Crystal record: BiSbSe3 (C2)

This crystal was built from BiSbTe3 (C2; itself made from Sb2Te3 by substitution) by replacing Te by Se.

The geometry is from PBE (GPAW, 550 eV cutoff) under symmetry constraints. Single-point runs followed with the hybrid HSE06 (VASP). Values from the machine-learned potential PET-OMAD-S follow a separate relaxation.

Computing times, on virtual CPUs of a shared server
Method | k-points | One run
PBE (GPAW) | 4×4×4 | 3.7 min on 2 CPUs
r2SCAN (VASP) | 4×4×4 | not given
HSE06 (VASP) | 2×2×2 | not given
PET-OMAD-S | n/a | under 1 s on 1 CPU
One run is the wall time to compute the 10-atom cell from scratch, at fixed geometry with those k-points, plus any analysis of its bands, orbitals and charges, which differs between methods.

A machine-learned potential finds that this structure, once disturbed, distorts and gains at least 52 meV per atom. Spin-orbit coupling is left out of the properties listed below, though the crystal holds Bi.

Monoclinic, C2 (No. 5), with a = 10.787 Å, b = 8.084 Å, c = 7.287 Å, β = 105.1°
Sb 4c (0.3300, 0.121, 0.045)
Se 4c (0.1638, 0.972, 0.201), 4c (0.1623, 0.051, 0.713), 2b (0, 0.601, 1/2), 2a (0, 0.386, 0)
Bi 4c (0.1777, 0.363, 0.459)

Bi has 4 Se at 2.77 to 3.16 Å; Sb has 3 Se at 2.64 to 2.72 Å.

Property | Method and value
Band gap (eV) | PBE gives 0.71, HSE06 gives 1.28
Formation energy (eV/atom) | PBE gives −0.242, PET-OMAD-S gives −0.234
Volume per atom (Å³) | PBE gives 30.67, PET-OMAD-S gives 27.00
Harmonic-mean electron mass (m_e) | PBE gives 0.278
Harmonic-mean hole mass (m_e) | PBE gives 0.63

In PBE the gap is indirect; the valence edge is mainly Se p; the conduction edge is mainly Bi p and Sb p. Local-orbital LDA in the program SIESTA disagrees on the band gap, giving 0.33 eV. PBEsol in the program VASP disagrees on the band gap, giving 0.38 eV.

At 0 K, PET-OMAD-S finds almost no stiffness against one strain.